Relaxed structures: Ba2ZrSnO6

One point defect at a time was put into Ba2ZrSnO6: O vacancy (next to 2 Sn); O vacancy (next to 2 Zr); Ba vacancy. The perfect cell has 30 atoms. Its lattice was held, and the atoms relaxed.

A neutral O vacancy (next to 2 Sn) in Ba2ZrSnO6 (P4/mmm), 30-atom cell, relaxed in PBEsol (VASP):
29
Lattice="-4.1746 -4.1746 0 0 0 -8.2785 8.3492 -4.1746 0" pbc="T T T"
Ba 4.14 -4.119 -6.255
O 2.12 -6.268 -6.228
Ba 8.293 -4.179 -6.188
Ba 0.086 -4.138 -6.225
O -2.122 -2.165 -6.232
O 2.084 -2.154 -6.192
Zr 2.089 -6.257 -4.145
O 4.171 -6.282 -4.145
O -2.089 -4.181 -4.145
O 2.059 -4.193 -4.145
O 6.287 -4.193 -4.145
Zr -2.103 -2.105 -4.145
O -0.013 -2.084 -4.145
Zr 2.097 -2.069 -4.145
O 4.185 -2.128 -4.145
O 2.12 -6.268 -2.062
Ba 8.293 -4.179 -2.102
Ba 0.086 -4.138 -2.065
O -2.122 -2.165 -2.058
O 2.084 -2.154 -2.098
Ba 4.14 -4.119 -2.034
O 4.179 -6.384 -0.006
O 0.057 -6.191 -0.006
Sn 2.101 -6.221 -0.006
Sn 6.232 -6.236 -0.006
O 6.225 -4.179 -0.006
O 2.174 -4.12 -0.006
O -0.084 -2.217 -0.006
Sn 2.089 -1.881 -0.006

A neutral O vacancy (next to 2 Zr) in Ba2ZrSnO6 (P4/mmm), 30-atom cell, spin-polarized, relaxed in PBEsol (VASP):
{"group": "P2/m", "cell": {"a": 5.904, "b": 8.279, "c": 9.335, "beta": 108.43}, "sites": [["Ba", "2k", 0, 0.2419, 0.5], ["Ba", "4o", 0.3342, 0.2426, 0.167], ["O", "1a", 0, 0, 0], ["O", "1b", 0, 0.5, 0], ["O", "1d", 0.5, 0, 0], ["O", "2l", 0.5, 0.2515, 0.5], ["O", "2m", 0.1639, 0, 0.3334], ["O", "2m", 0.3319, 0, 0.6664], ["O", "2n", 0.1539, 0.5, 0.344], ["O", "2n", 0.358, 0.5, 0.6799], ["O", "4o", 0.1767, 0.2528, 0.8385], ["Sn", "1g", 0.5, 0, 0.5], ["Sn", "2m", 0.1679, 0, 0.8345], ["Zr", "1h", 0.5, 0.5, 0.5], ["Zr", "2n", 0.1583, 0.5, 0.828]]}
